Relaxed structures: C20H20F6O4PS12

Hydrostatic pressure was applied to C20H20F6O4PS12. The atoms and the lattice relaxed at each pressure.

C20H20F6O4PS12 (P-1), relaxed in HSE06+D3(BJ):
{"group": "P-1", "cell": {"a": 5.677, "b": 8.905, "c": 15.843, "alpha": 101.47, "beta": 97.81, "gamma": 106.55}, "sites": [["C", "2i", 0.2914, 0.6079, 0.5949], ["C", "2i", 0.3227, 0.4334, 0.682], ["C", "2i", 0.3516, 0.9649, 0.7603], ["C", "2i", 0.3652, 0.9702, 0.2226], ["C", "2i", 0.375, 0.3679, 0.1403], ["C", "2i", 0.3958, 0.53, 0.8583], ["C", "2i", 0.3981, 0.5291, 0.3176], ["C", "2i", 0.431, 0.3418, 0.401], ["C", "2i", 0.4961, 0.2539, 0.9966], ["C", "2i", 0.4984, 0.1628, 0.9171], ["F", "2i", 0.0295, 0.828, 0.5073], ["F", "2i", 0.0676, 0.9726, 0.4033], ["F", "2i", 0.2925, 0.0883, 0.5441], ["H", "2i", 0.1932, 0.5051, 0.5386], ["H", "2i", 0.2176, 0.7062, 0.5892], ["H", "2i", 0.2264, 0.3291, 0.6259], ["H", "2i", 0.2641, 0.0301, 0.7216], ["H", "2i", 0.2796, 0.0538, 0.1998], ["H", "2i", 0.2828, 0.8363, 0.7282], ["H", "2i", 0.2991, 0.944, 0.2812], ["H", "2i", 0.3327, 0.2345, 0.3472], ["H", "2i", 0.3475, 0.6391, 0.3225], ["H", "2i", 0.3869, 0.3152, 0.4621], ["O", "2i", 0.2406, 0.5641, 0.6741], ["O", "2i", 0.3369, 0.4701, 0.389], ["P", "1b", 0, 0, 0.5], ["S", "2i", 0.1872, 0.3831, 0.2165], ["S", "2i", 0.2285, 0.3605, 0.7736], ["S", "2i", 0.2467, 0.2036, 0.0492], ["S", "2i", 0.2544, 0.5772, 0.9456], ["S", "2i", 0.259, 0.9839, 0.8654], ["S", "2i", 0.2608, 0.7825, 0.1383]]}

C20H20F6O4PS12 (P-1), at 0.5 GPa, relaxed in r2SCAN+D3(BJ) (doubtful: two programs disagree under rVV10):
{"group": "P-1", "cell": {"a": 5.577, "b": 8.749, "c": 15.851, "alpha": 102.1, "beta": 97.23, "gamma": 106.08}, "sites": [["C", "2i", 0.2895, 0.6049, 0.5931], ["C", "2i", 0.3247, 0.4269, 0.6799], ["C", "2i", 0.3523, 0.9611, 0.7578], ["C", "2i", 0.3599, 0.9725, 0.2258], ["C", "2i", 0.3718, 0.3688, 0.1422], ["C", "2i", 0.3916, 0.5351, 0.3208], ["C", "2i", 0.3962, 0.5263, 0.8568], ["C", "2i", 0.4287, 0.3431, 0.4034], ["C", "2i", 0.4969, 0.2535, 0.9968], ["C", "2i", 0.4998, 0.8385, 0.0838], ["F", "2i", 0.0289, 0.8232, 0.5054], ["F", "2i", 0.0674, 0.972, 0.4023], ["F", "2i", 0.298, 0.0873, 0.5431], ["H", "2i", 0.1909, 0.4993, 0.5373], ["H", "2i", 0.2117, 0.7042, 0.5881], ["H", "2i", 0.2274, 0.3214, 0.6236], ["H", "2i", 0.2618, 0.0271, 0.7198], ["H", "2i", 0.2717, 0.0581, 0.2043], ["H", "2i", 0.2852, 0.8301, 0.7257], ["H", "2i", 0.2934, 0.9446, 0.2843], ["H", "2i", 0.33, 0.2346, 0.3491], ["H", "2i", 0.3371, 0.6465, 0.3263], ["H", "2i", 0.3837, 0.3164, 0.4644], ["O", "2i", 0.2393, 0.5613, 0.6733], ["O", "2i", 0.33, 0.4748, 0.3925], ["P", "1b", 0, 0, 0.5], ["S", "2i", 0.1791, 0.385, 0.2188], ["S", "2i", 0.2295, 0.3532, 0.7718], ["S", "2i", 0.2443, 0.2009, 0.0504], ["S", "2i", 0.2509, 0.5745, 0.9452], ["S", "2i", 0.2548, 0.7818, 0.1395], ["S", "2i", 0.2574, 0.9801, 0.8637]]}

C20H20F6O4PS12 (P-1), at 0.5 GPa, relaxed in rVV10 (doubtful: two programs disagree under rVV10):
{"group": "P-1", "cell": {"a": 5.56, "b": 8.77, "c": 15.941, "alpha": 102.04, "beta": 97.08, "gamma": 105.79}, "sites": [["C", "2i", 0.2848, 0.6072, 0.5928], ["C", "2i", 0.3265, 0.4262, 0.6794], ["C", "2i", 0.3544, 0.9612, 0.7573], ["C", "2i", 0.3562, 0.9719, 0.2274], ["C", "2i", 0.3681, 0.3686, 0.1423], ["C", "2i", 0.3879, 0.5342, 0.3222], ["C", "2i", 0.3996, 0.526, 0.8569], ["C", "2i", 0.4316, 0.3394, 0.4044], ["C", "2i", 0.4974, 0.8394, 0.0835], ["C", "2i", 0.4976, 0.2525, 0.9968], ["F", "2i", 0.0314, 0.8192, 0.502], ["F", "2i", 0.0628, 0.9761, 0.4], ["F", "2i", 0.3047, 0.0867, 0.5416], ["H", "2i", 0.1863, 0.5023, 0.5367], ["H", "2i", 0.2038, 0.7066, 0.589], ["H", "2i", 0.2284, 0.3206, 0.6234], ["H", "2i", 0.2608, 0.0276, 0.7198], ["H", "2i", 0.2647, 0.0581, 0.2073], ["H", "2i", 0.2876, 0.8301, 0.7251], ["H", "2i", 0.2911, 0.9412, 0.2858], ["H", "2i", 0.3298, 0.6452, 0.3287], ["H", "2i", 0.3324, 0.2309, 0.3502], ["H", "2i", 0.3878, 0.3124, 0.4656], ["O", "2i", 0.2354, 0.561, 0.6733], ["O", "2i", 0.3274, 0.4717, 0.394], ["P", "1b", 0, 0, 0.5], ["S", "2i", 0.1721, 0.3852, 0.2192], ["S", "2i", 0.2336, 0.3517, 0.7721], ["S", "2i", 0.2414, 0.1994, 0.0506], ["S", "2i", 0.2488, 0.7819, 0.1394], ["S", "2i", 0.2494, 0.5744, 0.9451], ["S", "2i", 0.2584, 0.9785, 0.8638]]}

C20H20F6O4PS12 (P-1), at 0.5 GPa, relaxed in HSE06+D3(BJ):
{"group": "P-1", "cell": {"a": 5.575, "b": 8.742, "c": 15.808, "alpha": 101.63, "beta": 97.56, "gamma": 106.01}, "sites": [["C", "2i", 0.2908, 0.6063, 0.5947], ["C", "2i", 0.3254, 0.4293, 0.6819], ["C", "2i", 0.3534, 0.9624, 0.7594], ["C", "2i", 0.3597, 0.9716, 0.2243], ["C", "2i", 0.3717, 0.3685, 0.1407], ["C", "2i", 0.3913, 0.5329, 0.3181], ["C", "2i", 0.3969, 0.5277, 0.8582], ["C", "2i", 0.4279, 0.3434, 0.4019], ["C", "2i", 0.4967, 0.2533, 0.9966], ["C", "2i", 0.4994, 0.8388, 0.0832], ["F", "2i", 0.0302, 0.8236, 0.5044], ["F", "2i", 0.0657, 0.975, 0.4024], ["F", "2i", 0.2972, 0.0866, 0.5429], ["H", "2i", 0.1913, 0.5021, 0.5385], ["H", "2i", 0.215, 0.7065, 0.5892], ["H", "2i", 0.2293, 0.3237, 0.6258], ["H", "2i", 0.2626, 0.0286, 0.7211], ["H", "2i", 0.271, 0.0574, 0.2028], ["H", "2i", 0.286, 0.8319, 0.7272], ["H", "2i", 0.294, 0.9434, 0.283], ["H", "2i", 0.3289, 0.2344, 0.3483], ["H", "2i", 0.3376, 0.6444, 0.3227], ["H", "2i", 0.3842, 0.317, 0.4633], ["O", "2i", 0.2401, 0.5622, 0.6741], ["O", "2i", 0.3304, 0.4737, 0.3899], ["P", "1b", 0, 0, 0.5], ["S", "2i", 0.1803, 0.3837, 0.2173], ["S", "2i", 0.23, 0.3557, 0.7736], ["S", "2i", 0.2434, 0.2023, 0.0494], ["S", "2i", 0.2521, 0.5756, 0.9459], ["S", "2i", 0.2545, 0.7829, 0.1385], ["S", "2i", 0.2594, 0.9806, 0.8648]]}

C20H20F6O4PS12 (P-1), at 1 GPa, relaxed in r2SCAN+D3(BJ) (doubtful: two programs disagree under rVV10):
{"group": "P-1", "cell": {"a": 5.491, "b": 8.635, "c": 15.825, "alpha": 102.2, "beta": 97.06, "gamma": 105.53}, "sites": [["C", "2i", 0.2879, 0.6039, 0.5931], ["C", "2i", 0.3282, 0.4242, 0.6798], ["C", "2i", 0.3538, 0.973, 0.2268], ["C", "2i", 0.3555, 0.9592, 0.7575], ["C", "2i", 0.3686, 0.3688, 0.1426], ["C", "2i", 0.3846, 0.537, 0.3212], ["C", "2i", 0.3982, 0.5248, 0.8567], ["C", "2i", 0.4271, 0.3437, 0.4041], ["C", "2i", 0.497, 0.8397, 0.0837], ["C", "2i", 0.4977, 0.253, 0.997], ["F", "2i", 0.0312, 0.8199, 0.5023], ["F", "2i", 0.0644, 0.9754, 0.4015], ["F", "2i", 0.3022, 0.0859, 0.5417], ["H", "2i", 0.1887, 0.4974, 0.5373], ["H", "2i", 0.2075, 0.7043, 0.5885], ["H", "2i", 0.2316, 0.3178, 0.6236], ["H", "2i", 0.2609, 0.0252, 0.7195], ["H", "2i", 0.2618, 0.06, 0.2067], ["H", "2i", 0.2885, 0.943, 0.2854], ["H", "2i", 0.2907, 0.8269, 0.7256], ["H", "2i", 0.3263, 0.6492, 0.3266], ["H", "2i", 0.3283, 0.2341, 0.35], ["H", "2i", 0.3829, 0.3169, 0.4654], ["O", "2i", 0.2388, 0.5597, 0.6734], ["O", "2i", 0.3242, 0.4766, 0.3933], ["P", "1b", 0, 0, 0.5], ["S", "2i", 0.1728, 0.3845, 0.2196], ["S", "2i", 0.2328, 0.3499, 0.7719], ["S", "2i", 0.2417, 0.1998, 0.0506], ["S", "2i", 0.2484, 0.7822, 0.1393], ["S", "2i", 0.2498, 0.5731, 0.9454], ["S", "2i", 0.2592, 0.9778, 0.8636]]}

C20H20F6O4PS12 (P-1), at 1 GPa, relaxed in rVV10 (doubtful: two programs disagree under rVV10):
{"group": "P-1", "cell": {"a": 5.484, "b": 8.651, "c": 15.932, "alpha": 102.16, "beta": 96.89, "gamma": 105.2}, "sites": [["C", "2i", 0.2839, 0.6065, 0.5927], ["C", "2i", 0.3299, 0.4239, 0.6794], ["C", "2i", 0.3508, 0.9717, 0.2284], ["C", "2i", 0.3575, 0.9599, 0.757], ["C", "2i", 0.3659, 0.3683, 0.1428], ["C", "2i", 0.3817, 0.5361, 0.3225], ["C", "2i", 0.4009, 0.5251, 0.8568], ["C", "2i", 0.4299, 0.3402, 0.4052], ["C", "2i", 0.4948, 0.8404, 0.0835], ["C", "2i", 0.4984, 0.252, 0.997], ["F", "2i", 0.035, 0.8162, 0.4986], ["F", "2i", 0.0598, 0.9804, 0.3995], ["F", "2i", 0.308, 0.0859, 0.5402], ["H", "2i", 0.1847, 0.5007, 0.5368], ["H", "2i", 0.2008, 0.7072, 0.5892], ["H", "2i", 0.2326, 0.3173, 0.6236], ["H", "2i", 0.2554, 0.0595, 0.21], ["H", "2i", 0.26, 0.0261, 0.7195], ["H", "2i", 0.2873, 0.9386, 0.2868], ["H", "2i", 0.2936, 0.8274, 0.7251], ["H", "2i", 0.3201, 0.6481, 0.3287], ["H", "2i", 0.3307, 0.2304, 0.3513], ["H", "2i", 0.3868, 0.3136, 0.4667], ["O", "2i", 0.2354, 0.5601, 0.6733], ["O", "2i", 0.3223, 0.4739, 0.3947], ["P", "1b", 0, 0, 0.5], ["S", "2i", 0.1671, 0.3844, 0.22], ["S", "2i", 0.2362, 0.349, 0.7721], ["S", "2i", 0.2395, 0.1983, 0.0508], ["S", "2i", 0.2433, 0.7819, 0.1392], ["S", "2i", 0.2484, 0.5734, 0.9453], ["S", "2i", 0.2602, 0.9767, 0.8637]]}

C20H20F6O4PS12 (P-1), at 1 GPa, relaxed in HSE06+D3(BJ):
{"group": "P-1", "cell": {"a": 5.488, "b": 8.621, "c": 15.779, "alpha": 101.74, "beta": 97.39, "gamma": 105.5}, "sites": [["C", "2i", 0.2893, 0.6052, 0.5946], ["C", "2i", 0.3285, 0.4264, 0.6818], ["C", "2i", 0.3541, 0.9725, 0.2254], ["C", "2i", 0.3559, 0.9602, 0.759], ["C", "2i", 0.3686, 0.3687, 0.1411], ["C", "2i", 0.3847, 0.5351, 0.3185], ["C", "2i", 0.3985, 0.526, 0.8581], ["C", "2i", 0.4261, 0.3442, 0.4026], ["C", "2i", 0.4969, 0.8401, 0.0832], ["C", "2i", 0.4972, 0.2529, 0.9967], ["F", "2i", 0.0324, 0.8204, 0.5016], ["F", "2i", 0.0632, 0.9782, 0.4017], ["F", "2i", 0.3013, 0.0857, 0.5417], ["H", "2i", 0.189, 0.5, 0.5385], ["H", "2i", 0.2111, 0.7066, 0.5894], ["H", "2i", 0.2327, 0.3198, 0.6258], ["H", "2i", 0.2615, 0.0266, 0.7207], ["H", "2i", 0.262, 0.0599, 0.2051], ["H", "2i", 0.2892, 0.9424, 0.2841], ["H", "2i", 0.2904, 0.8283, 0.7269], ["H", "2i", 0.3268, 0.2339, 0.3492], ["H", "2i", 0.3277, 0.6476, 0.323], ["H", "2i", 0.383, 0.3176, 0.4642], ["O", "2i", 0.2396, 0.5607, 0.6742], ["O", "2i", 0.3249, 0.4759, 0.3907], ["P", "1b", 0, 0, 0.5], ["S", "2i", 0.1739, 0.3835, 0.218], ["S", "2i", 0.2323, 0.3521, 0.7736], ["S", "2i", 0.2405, 0.2011, 0.0496], ["S", "2i", 0.2485, 0.7833, 0.1385], ["S", "2i", 0.2509, 0.574, 0.9462], ["S", "2i", 0.2604, 0.978, 0.8645]]}

C20H20F6O4PS12 (P-1), at 1.5 GPa, relaxed in r2SCAN+D3(BJ):
{"group": "P-1", "cell": {"a": 5.422, "b": 8.538, "c": 15.8, "alpha": 102.28, "beta": 96.93, "gamma": 105.08}, "sites": [["C", "2i", 0.2871, 0.6031, 0.593], ["C", "2i", 0.3314, 0.4217, 0.6798], ["C", "2i", 0.3488, 0.9735, 0.2277], ["C", "2i", 0.3581, 0.9572, 0.7574], ["C", "2i", 0.366, 0.3689, 0.1429], ["C", "2i", 0.3786, 0.5389, 0.3215], ["C", "2i", 0.3998, 0.5235, 0.8566], ["C", "2i", 0.4254, 0.3445, 0.4047], ["C", "2i", 0.4946, 0.8409, 0.0836], ["C", "2i", 0.4983, 0.2526, 0.9971], ["F", "2i", 0.0353, 0.8176, 0.4994], ["F", "2i", 0.0597, 0.9788, 0.4006], ["F", "2i", 0.3057, 0.0858, 0.5399], ["H", "2i", 0.187, 0.4961, 0.5373], ["H", "2i", 0.2048, 0.7047, 0.5888], ["H", "2i", 0.2352, 0.3145, 0.6235], ["H", "2i", 0.2534, 0.0618, 0.2088], ["H", "2i", 0.26, 0.0229, 0.7193], ["H", "2i", 0.2849, 0.9416, 0.2862], ["H", "2i", 0.2957, 0.8238, 0.7257], ["H", "2i", 0.3173, 0.6518, 0.3267], ["H", "2i", 0.3262, 0.2338, 0.3507], ["H", "2i", 0.3817, 0.3176, 0.4662], ["O", "2i", 0.2389, 0.5583, 0.6735], ["O", "2i", 0.3194, 0.4786, 0.394], ["P", "1b", 0, 0, 0.5], ["S", "2i", 0.1676, 0.3842, 0.2202], ["S", "2i", 0.2357, 0.3469, 0.7719], ["S", "2i", 0.2394, 0.1989, 0.0507], ["S", "2i", 0.243, 0.7828, 0.1391], ["S", "2i", 0.2489, 0.572, 0.9455], ["S", "2i", 0.2609, 0.9756, 0.8637]]}

C20H20F6O4PS12 (P-1), at 1.5 GPa, relaxed in rVV10:
{"group": "P-1", "cell": {"a": 5.431, "b": 8.561, "c": 15.891, "alpha": 102.13, "beta": 96.89, "gamma": 104.81}, "sites": [["C", "2i", 0.2825, 0.6054, 0.5924], ["C", "2i", 0.3325, 0.4214, 0.6795], ["C", "2i", 0.3476, 0.9721, 0.2295], ["C", "2i", 0.359, 0.9579, 0.7565], ["C", "2i", 0.3637, 0.3683, 0.1429], ["C", "2i", 0.377, 0.5379, 0.3226], ["C", "2i", 0.4025, 0.524, 0.8569], ["C", "2i", 0.4295, 0.3408, 0.4057], ["C", "2i", 0.4931, 0.8417, 0.0835], ["C", "2i", 0.4986, 0.2514, 0.997], ["F", "2i", 0.0338, 0.8135, 0.4972], ["F", "2i", 0.0605, 0.9821, 0.3993], ["F", "2i", 0.3104, 0.0839, 0.5403], ["H", "2i", 0.183, 0.499, 0.5365], ["H", "2i", 0.1975, 0.707, 0.5892], ["H", "2i", 0.2358, 0.3139, 0.6236], ["H", "2i", 0.2489, 0.0611, 0.2124], ["H", "2i", 0.2579, 0.0235, 0.7188], ["H", "2i", 0.2863, 0.9368, 0.2879], ["H", "2i", 0.2974, 0.8242, 0.725], ["H", "2i", 0.3127, 0.6505, 0.3286], ["H", "2i", 0.3302, 0.2301, 0.3519], ["H", "2i", 0.3871, 0.314, 0.4674], ["O", "2i", 0.235, 0.5584, 0.6733], ["O", "2i", 0.3189, 0.4755, 0.3953], ["P", "1b", 0, 0, 0.5], ["S", "2i", 0.163, 0.3843, 0.2204], ["S", "2i", 0.2375, 0.1974, 0.0508], ["S", "2i", 0.2389, 0.3462, 0.7724], ["S", "2i", 0.2391, 0.7829, 0.139], ["S", "2i", 0.2479, 0.5726, 0.9455], ["S", "2i", 0.2612, 0.9745, 0.8635]]}

C20H20F6O4PS12 (P-1), at 1.5 GPa, relaxed in HSE06+D3(BJ):
{"group": "P-1", "cell": {"a": 5.418, "b": 8.52, "c": 15.752, "alpha": 101.83, "beta": 97.25, "gamma": 105.06}, "sites": [["C", "2i", 0.2888, 0.6042, 0.5944], ["C", "2i", 0.3319, 0.4237, 0.6817], ["C", "2i", 0.3491, 0.9733, 0.2262], ["C", "2i", 0.3585, 0.9582, 0.7587], ["C", "2i", 0.366, 0.3688, 0.1415], ["C", "2i", 0.3785, 0.5371, 0.3188], ["C", "2i", 0.4001, 0.5246, 0.858], ["C", "2i", 0.4241, 0.345, 0.4033], ["C", "2i", 0.4944, 0.8412, 0.0832], ["C", "2i", 0.4979, 0.2525, 0.9968], ["F", "2i", 0.0351, 0.8179, 0.4991], ["F", "2i", 0.0597, 0.981, 0.401], ["F", "2i", 0.3047, 0.0852, 0.5403], ["H", "2i", 0.1876, 0.4983, 0.5384], ["H", "2i", 0.2087, 0.7069, 0.5897], ["H", "2i", 0.2366, 0.3163, 0.6256], ["H", "2i", 0.254, 0.062, 0.2072], ["H", "2i", 0.2607, 0.0244, 0.7203], ["H", "2i", 0.2853, 0.9414, 0.285], ["H", "2i", 0.295, 0.825, 0.7268], ["H", "2i", 0.3182, 0.6502, 0.3231], ["H", "2i", 0.3245, 0.2335, 0.35], ["H", "2i", 0.3816, 0.3184, 0.4652], ["O", "2i", 0.2399, 0.5592, 0.6743], ["O", "2i", 0.3197, 0.4778, 0.3915], ["P", "1b", 0, 0, 0.5], ["S", "2i", 0.1687, 0.383, 0.2187], ["S", "2i", 0.2351, 0.3488, 0.7736], ["S", "2i", 0.2381, 0.2002, 0.0496], ["S", "2i", 0.243, 0.784, 0.1383], ["S", "2i", 0.2498, 0.5726, 0.9463], ["S", "2i", 0.2619, 0.9758, 0.8644]]}
